Relaxed structures: CaRuO2Se

In CaRuO2Se at 15 GPa, every Ca atom was replaced by Ba or Pb. Each began in the structure of CaRuO2Se, and the atoms and the lattice relaxed at 15 GPa within its symmetry.

BaRuO2Se (P4/mmm), at 15 GPa, spin-polarized, relaxed in PBE (VASP):
{"group": "P4/mmm", "cell": {"a": 4.083, "c": 4.733}, "sites": [["Ba", "1d", 0.5, 0.5, 0.5], ["O", "2f", 0, 0.5, 0], ["Ru", "1a", 0, 0, 0], ["Se", "1b", 0, 0, 0.5]]}

PbRuO2Se (P4/mmm), at 15 GPa, relaxed in PBE (VASP):
{"group": "P4/mmm", "cell": {"a": 3.911, "c": 4.867}, "sites": [["O", "2f", 0, 0.5, 0], ["Pb", "1d", 0.5, 0.5, 0.5], ["Ru", "1a", 0, 0, 0], ["Se", "1b", 0, 0, 0.5]]}
